Computed properties of Fe2Co2Ni3 (I4mm)

The starting structure is that of Ni (Fm-3m), with 2/7 of the Ni replaced by Fe and 2/7 of the Ni replaced by Co in one ordered arrangement.

We optimised the atoms and lattice with plane-wave PBE in VASP, keeping the symmetry. For comparison we relaxed it with the machine-learned potential PET-OMat-S.

Computing times, on virtual CPUs of a shared server
Method | k-points | One run
PBE (VASP) | 14×14×14 | 2.9 min on 12 CPUs
PET-OMat-S | n/a | under 1 s on 1 CPU
One run is the wall time to compute the 7-atom cell from scratch, at fixed geometry with those k-points, plus any analysis of its bands, orbitals and charges, which differs between methods.

The density of states is a broadened average over interpolated bands, and can be 20% or more from the value at the Fermi level itself. The spins were started parallel, and another order may lie lower.

Property | Method and value
Formation energy (eV/atom) | PBE gives −0.007, PET-OMat-S gives −0.010
Spin moment per atom (μB) | PBE gives 1.45
Volume per atom (Å³) | PBE gives 11.10, PET-OMat-S gives 11.02
Bulk modulus (GPa) | PET-OMat-S gives 157
Density of states at E_F (states/eV per atom) | PBE gives 1.00

It has no band gap in PBE, and the states at the Fermi level are mainly Co d, Ni d and Fe d.

At 0 K, PET-OMat-S finds no imaginary vibration at the zone centre.

The crystal is tetragonal, I4mm (No. 107), with a = 2.496 Å, c = 24.951 Å. Its sites are Fe 2a (0, 0, 0.2855), 2a (0, 0, 0.4291); Co 2a (0, 0, 0.1419), 2a (0, 0, 0.8574); Ni 2a (0, 0, 0.0009), 2a (0, 0, 0.5725), 2a (0, 0, 0.7126).